Relaxed structures: SnCSi2Te8

In SnCSi2Te8, every Sn atom was replaced by Zr or Hf. Each began in the structure of SnCSi2Te8, and the atoms and the lattice relaxed within its symmetry.

SnCSi2Te8 (P3m1), unstable to distortion according to a learned potential, relaxed in PBE+D3(BJ):
{"group": "P3m1", "cell": {"a": 7.15, "c": 14.568}, "sites": [["C", "1a", 0, 0, 0.0835], ["Si", "1a", 0, 0, 0.5521], ["Si", "1b", "1/3", "2/3", 0.53], ["Sn", "1b", "1/3", "2/3", 0.905], ["Te", "1a", 0, 0, 0.2333], ["Te", "1b", "1/3", "2/3", 0.6976], ["Te", "3d", 0.1617, 0.3234, 0.433], ["Te", "3d", 0.1776, 0.3553, 0.0665]]}
